Relaxed structures: PbS2

In PbS2, every Pb atom was replaced by Si, Ge or Sn. Each began in the structure of PbS2, and the atoms and the lattice relaxed within its symmetry.

PbS2 (I4/mcm), relaxed in r2SCAN0 (our DFT code):
{"group": "I4/mcm", "cell": {"a": 6.123, "c": 7.54}, "sites": [["Pb", "4a", 0, 0, 0.25], ["S", "8h", 0.1192, 0.3808, 0]]}

SiS2 (I4/mcm), unstable to distortion according to a learned potential, relaxed in r2SCAN (our DFT code):
{"group": "I4/mcm", "cell": {"a": 5.751, "c": 6.609}, "sites": [["S", "8h", 0.1276, 0.3724, 0], ["Si", "4a", 0, 0, 0.25]]}

SiS2 (I4/mcm), unstable to distortion according to a learned potential, relaxed in PBEsol (our DFT code):
{"group": "I4/mcm", "cell": {"a": 5.683, "c": 6.3}, "sites": [["S", "8h", 0.131, 0.369, 0], ["Si", "4a", 0, 0, 0.25]]}

SiS2 (I4/mcm), unstable to distortion according to a learned potential, relaxed in LDA (GPAW):
{"group": "I4/mcm", "cell": {"a": 5.647, "c": 6.284}, "sites": [["S", "8h", 0.1315, 0.3685, 0], ["Si", "4a", 0, 0, 0.25]]}

SiS2 (I4/mcm), unstable to distortion according to a learned potential, relaxed in r2SCAN+SOC (our DFT code):
{"group": "I4/mcm", "cell": {"a": 5.751, "c": 6.609}, "sites": [["S", "8h", 0.1276, 0.3724, 0], ["Si", "4a", 0, 0, 0.25]]}

SiS2 (I4/mcm), unstable to distortion according to a learned potential, relaxed in r2SCAN0 (our DFT code):
{"group": "I4/mcm", "cell": {"a": 5.717, "c": 6.588}, "sites": [["S", "8h", 0.1272, 0.3728, 0], ["Si", "4a", 0, 0, 0.25]]}

SiS2 (I4/mcm), unstable to distortion according to a learned potential, relaxed in HSE06 (our DFT code):
{"group": "I4/mcm", "cell": {"a": 5.706, "c": 6.544}, "sites": [["S", "8h", 0.1282, 0.3718, 0], ["Si", "4a", 0, 0, 0.25]]}

GeS2 (I4/mcm), unstable to distortion according to a learned potential, relaxed in r2SCAN (our DFT code):
{"group": "I4/mcm", "cell": {"a": 5.837, "c": 6.829}, "sites": [["Ge", "4a", 0, 0, 0.25], ["S", "8h", 0.1252, 0.3748, 0]]}

GeS2 (I4/mcm), unstable to distortion according to a learned potential, relaxed in PBEsol (our DFT code):
{"group": "I4/mcm", "cell": {"a": 5.757, "c": 6.715}, "sites": [["Ge", "4a", 0, 0, 0.25], ["S", "8h", 0.1276, 0.3724, 0]]}

GeS2 (I4/mcm), unstable to distortion according to a learned potential, relaxed in LDA (GPAW):
{"group": "I4/mcm", "cell": {"a": 5.711, "c": 6.634}, "sites": [["Ge", "4a", 0, 0, 0.25], ["S", "8h", 0.1283, 0.3717, 0]]}

GeS2 (I4/mcm), unstable to distortion according to a learned potential, relaxed in r2SCAN+SOC (our DFT code):
{"group": "I4/mcm", "cell": {"a": 5.838, "c": 6.828}, "sites": [["Ge", "4a", 0, 0, 0.25], ["S", "8h", 0.1252, 0.3748, 0]]}

GeS2 (I4/mcm), unstable to distortion according to a learned potential, relaxed in r2SCAN0 (our DFT code):
{"group": "I4/mcm", "cell": {"a": 5.807, "c": 6.813}, "sites": [["Ge", "4a", 0, 0, 0.25], ["S", "8h", 0.1249, 0.3751, 0]]}

GeS2 (I4/mcm), unstable to distortion according to a learned potential, relaxed in HSE06 (our DFT code):
{"group": "I4/mcm", "cell": {"a": 5.807, "c": 6.821}, "sites": [["Ge", "4a", 0, 0, 0.25], ["S", "8h", 0.1255, 0.3745, 0]]}

SnS2 (I4/mcm), unstable to distortion according to a learned potential, relaxed in r2SCAN (our DFT code):
{"group": "I4/mcm", "cell": {"a": 6.076, "c": 7.35}, "sites": [["S", "8h", 0.1208, 0.3792, 0], ["Sn", "4a", 0, 0, 0.25]]}

SnS2 (I4/mcm), unstable to distortion according to a learned potential, relaxed in PBEsol (our DFT code):
{"group": "I4/mcm", "cell": {"a": 6.01, "c": 7.204}, "sites": [["S", "8h", 0.1225, 0.3775, 0], ["Sn", "4a", 0, 0, 0.25]]}

SnS2 (I4/mcm), unstable to distortion according to a learned potential, relaxed in LDA (GPAW):
{"group": "I4/mcm", "cell": {"a": 5.953, "c": 7.123}, "sites": [["S", "8h", 0.1234, 0.3766, 0], ["Sn", "4a", 0, 0, 0.25]]}

SnS2 (I4/mcm), unstable to distortion according to a learned potential, relaxed in SCAN+rVV10 (VASP):
{"group": "I4/mcm", "cell": {"a": 6.057, "c": 7.334}, "sites": [["S", "8h", 0.1207, 0.3793, 0], ["Sn", "4a", 0, 0, 0.25]]}

SnS2 (I4/mcm), unstable to distortion according to a learned potential, relaxed in r2SCAN+SOC (our DFT code):
{"group": "I4/mcm", "cell": {"a": 6.077, "c": 7.347}, "sites": [["S", "8h", 0.1208, 0.3792, 0], ["Sn", "4a", 0, 0, 0.25]]}

SnS2 (I4/mcm), unstable to distortion according to a learned potential, relaxed in r2SCAN0 (our DFT code):
{"group": "I4/mcm", "cell": {"a": 6.046, "c": 7.35}, "sites": [["S", "8h", 0.1205, 0.3795, 0], ["Sn", "4a", 0, 0, 0.25]]}

SnS2 (I4/mcm), unstable to distortion according to a learned potential, relaxed in HSE06 (our DFT code):
{"group": "I4/mcm", "cell": {"a": 6.054, "c": 7.364}, "sites": [["S", "8h", 0.1208, 0.3792, 0], ["Sn", "4a", 0, 0, 0.25]]}

SnS2 (I4/mcm), held on the lattice of PbS2, relaxed in r2SCAN (our DFT code):
{"group": "I4/mcm", "cell": {"a": 6.152, "c": 7.555}, "sites": [["S", "8h", 0.1198, 0.3802, 0], ["Sn", "4a", 0, 0, 0.25]]}

SnS2 (I4/mcm), held on the lattice of PbS2, relaxed in PBEsol (our DFT code):
{"group": "I4/mcm", "cell": {"a": 6.071, "c": 7.461}, "sites": [["S", "8h", 0.1217, 0.3783, 0], ["Sn", "4a", 0, 0, 0.25]]}

SnS2 (I4/mcm), held on the lattice of PbS2, relaxed in LDA (GPAW):
{"group": "I4/mcm", "cell": {"a": 6.014, "c": 7.361}, "sites": [["S", "8h", 0.1226, 0.3774, 0], ["Sn", "4a", 0, 0, 0.25]]}

SnS2 (I4/mcm), held on the lattice of PbS2, relaxed in r2SCAN+SOC (our DFT code):
{"group": "I4/mcm", "cell": {"a": 6.157, "c": 7.538}, "sites": [["S", "8h", 0.1196, 0.3804, 0], ["Sn", "4a", 0, 0, 0.25]]}

SnS2 (I4/mcm), held on the lattice of PbS2, relaxed in r2SCAN0 (our DFT code):
{"group": "I4/mcm", "cell": {"a": 6.124, "c": 7.538}, "sites": [["S", "8h", 0.1195, 0.3805, 0], ["Sn", "4a", 0, 0, 0.25]]}

SnS2 (I4/mcm), held on the lattice of PbS2, relaxed in HSE06 (our DFT code):
{"group": "I4/mcm", "cell": {"a": 6.13, "c": 7.57}, "sites": [["S", "8h", 0.1198, 0.3802, 0], ["Sn", "4a", 0, 0, 0.25]]}
